Relaxed structures: TaMoN

In TaMoN, every Mo atom was replaced by V or Ru. Each began in the structure of TaMoN, and the atoms and the lattice relaxed within its symmetry.

TaVN (P4/nmm), relaxed in PBEsol (VASP):
{"group": "P4/nmm", "origin": 2, "cell": {"a": 3.044, "c": 7.366}, "sites": [["N", "2c", 0.25, 0.25, 0.3654], ["Ta", "2c", 0.25, 0.25, 0.6733], ["V", "2c", 0.25, 0.25, 0.0835]]}

TaRuN (P4/nmm), relaxed in PBEsol (VASP):
{"group": "P4/nmm", "origin": 2, "cell": {"a": 2.999, "c": 7.868}, "sites": [["N", "2c", 0.25, 0.25, 0.3811], ["Ru", "2c", 0.25, 0.25, 0.1144], ["Ta", "2c", 0.25, 0.25, 0.6645]]}

TaRuN (P4/nmm), relaxed in r2SCAN+rVV10 (VASP):
{"group": "P4/nmm", "origin": 2, "cell": {"a": 3.006, "c": 7.927}, "sites": [["N", "2c", 0.25, 0.25, 0.383], ["Ru", "2c", 0.25, 0.25, 0.115], ["Ta", "2c", 0.25, 0.25, 0.6672]]}
